Tetragonal Zn4OTe2S from first principles

This crystal was derived from Zn4OS3 (P-43m) by replacing 66.7% of the S by Te in an ordered pattern.

How was it computed?
We optimised the atoms and lattice with plane-wave r2SCAN in our DFT code, keeping the symmetry. We then ran MS2 (VASP) on the result. For comparison we relaxed it with PBEsol (VASP) and the machine-learned potential SevenNet-0.

Computing times, on virtual CPUs of a shared Intel Xeon server
Method | k-points | One run
r2SCAN (our DFT code) | 7×7×7 | 2 min on 1 CPU
r2SCAN (GPAW) | 7×7×7 | not given
PBEsol (VASP) | 7×7×7 | not given
MS2 (VASP) | 7×7×7 | not given
OFR2 (VASP) | 7×7×7 | not given
HSE06 (VASP) | 6×6×6 | not given
SevenNet-0 | n/a | under 1 s on 1 CPU
One run is the wall time to compute the 8-atom cell from scratch, at fixed geometry with those k-points, plus any analysis of its bands, orbitals and charges, which differs between methods. HSE06 (VASP) takes its exact exchange from every second k-point along each axis.

The formation energy's elemental references include the S8 molecule. The density of states is a broadened average over interpolated bands, and can be 20% or more from the value at the Fermi level itself.

Where are the atoms?
{"space_group": "P-42m (No. 111)", "abc_angstrom": [5.592, 5.592, 5.449], "angles": [90, 90, 90], "sites": [["O", "1a", 0, 0, 0], ["Te", "2f", 0, 0.5, 0.5], ["S", "1d", 0.5, 0.5, 0], ["Zn", "4n", 0.2263, 0.2263, 0.1939]]}

What does the calculation predict?
Property | r2SCAN | PBEsol | SevenNet-0 | MS2
Formation energy (eV/atom) | −0.725 | −0.583 | −0.634 | n/a
Volume per atom (Å³) | 21.30 | 20.98 | 22.36 | n/a
Bulk modulus (GPa) | n/a | n/a | 59 | n/a
Density of states within 0.4 eV of E_F (states/eV per atom) | 0.09 | 0.15 | n/a | 0.13

It has no band gap in r2SCAN, and the states at the Fermi level are mainly Te p.

What is known of its stability?
At 0 K, SevenNet-0 finds no imaginary vibration in a supercell of 64 atoms. Its r2SCAN energy of mixing from Zn4OS3 and Zn4OTe3 in the P-43m structure is +45 meV/atom.